Computed properties of Mg3ZnSi4N8 (R-3m)

This crystal was built from ZnGeN2 (R-3m; itself made from AlN by substitution) by replacing Ge by Si, then replacing 75% of the Zn by Mg in an ordered pattern.

PBE: plane-wave DFT (Quantum ESPRESSO), gave the structure
SevenNet-l3i5: machine-learned potential, relaxed for itself

Computing times, on virtual CPUs of a shared server
Method | k-points | One run
PBE (Quantum ESPRESSO) | 6×6×6 | 3.5 min on 2 CPUs
SevenNet-l3i5 | n/a | 1.4 s on 1 CPU
One run is the wall time to compute the 16-atom cell from scratch, at fixed geometry with those k-points, plus any analysis of its bands, orbitals and charges, which differs between methods.

data_Mg3ZnSi4N8
_symmetry_space_group_name_H-M 'R-3m'
_symmetry_Int_Tables_number 166
_cell_length_a 5.696
_cell_length_b 5.696
_cell_length_c 14.793
_cell_angle_alpha 90
_cell_angle_beta 90
_cell_angle_gamma 120
loop_
_atom_site_label
_atom_site_fract_x
_atom_site_fract_y
_atom_site_fract_z
N1 0.1665 0.333 0.0979
N2 0 0 0.2373
Mg1 0 0.5 0
Zn1 0 0 0
Si1 0 0.5 0.5
Si2 0 0 0.5

Mg has 6 N at 2.17 to 2.19 Å; Zn has 6 N at 2.19 Å; Si has 6 N at 1.93 to 1.95 Å.

Method | Band gap (eV) | Formation energy (eV/atom) | Volume per atom (Å³) | Bulk modulus (GPa)
PBE | 2.60 | −0.751 | 8.66 | n/a
SevenNet-l3i5 | n/a | −0.790 | 8.69 | 219

In PBE the gap is indirect; the valence edge is mainly N p; the conduction edge is mainly Zn s and Si s.

At 0 K, SevenNet-l3i5 finds no imaginary vibration at the zone centre. Its PBE energy of mixing from ZnSiN2 and MgSiN2 in the R-3m structure is −4 meV/atom.